Crystal record: W2CrCN2 (P3m1)

This crystal was built from W2MoCN2 (P3m1; itself made from WN by substitution) by replacing Mo by Cr.

How was it computed?
The geometry is from r2SCAN (VASP, 520 eV cutoff) under symmetry constraints. Values from PBEsol (Quantum ESPRESSO), the machine-learned potential SevenNet-l3i5 and rSCAN (VASP) follow a separate relaxation.

Computing times, on virtual CPUs of a shared Intel Xeon server
Method | k-points | One run
r2SCAN (VASP) | 14×14×4 | not given
PBEsol (Quantum ESPRESSO) | 14×14×4 | 85 s on 6 CPUs
rSCAN (VASP) | 14×14×4 | not given
SevenNet-l3i5 | n/a | under 1 s on 1 CPU
One run is the wall time to compute the 6-atom cell from scratch, at fixed geometry with those k-points, plus any analysis of its bands, orbitals and charges, which differs between methods.

The properties listed below are for a state with no moment on Cr. The formation energy's elemental references include diamond-cubic C. The density of states is a broadened average over interpolated bands, and can be 20% or more from the value at the Fermi level itself.

Where are the atoms?
The crystal is trigonal (P3m1). Its primitive cell in extended XYZ format, in Å:
6
Lattice="1.422 -2.463 0 -2.844 0 0 0 0 -8.28" pbc="T T T"
C 0 -1.642 -2.841
N 0 -1.642 -8.256
N 0 -1.642 -5.472
Cr 0 0 -4.124
W 0 0 -6.836
W 0 0 -1.451

What is known of its stability?
At 0 K, SevenNet-l3i5 finds no imaginary vibration in a supercell of 24 atoms.

What does the calculation predict?
Formation energy (eV/atom): r2SCAN gives −0.246, PBEsol gives −0.396, SevenNet-l3i5 gives −0.181, rSCAN gives −0.290
Volume per atom (Å³): r2SCAN gives 9.67, PBEsol gives 9.48, SevenNet-l3i5 gives 9.92, rSCAN gives 9.56
Bulk modulus (GPa): SevenNet-l3i5 gives 374
Density of states at E_F (states/eV per atom): r2SCAN gives 0.56, PBEsol gives 0.53, rSCAN gives 0.55

It has no band gap in r2SCAN, and the states at the Fermi level are mainly Cr d and W d. LDA in the program VASP disagrees on the formation energy, giving −0.523 eV/atom.